Relaxed structures: CuAlNBr

In CuAlNBr, every Cu atom was replaced by Li, Na or Au. Each began in the structure of CuAlNBr, and the atoms and the lattice relaxed within its symmetry.

CuAlNBr (R3m), unstable to distortion according to a learned potential, relaxed in PBE+D3(BJ) (VASP):
{"group": "R3m", "cell": {"a": 3.461, "c": 19.11}, "sites": [["Al", "3a", 0, 0, 0.5385], ["Br", "3a", 0, 0, 0.1168], ["Cu", "3a", 0, 0, 0.9625], ["N", "3a", 0, 0, 0.6323]]}

NaAlNBr (R3m), held on the lattice of CuAlNBr, relaxed in PBE+D3(BJ) (VASP):
{"group": "R3m", "cell": {"a": 3.461, "c": 19.109}, "sites": [["Al", "3a", 0, 0, 0.4684], ["Br", "3a", 0, 0, 0.8834], ["N", "3a", 0, 0, 0.3816], ["Na", "3a", 0, 0, 0.0165]]}
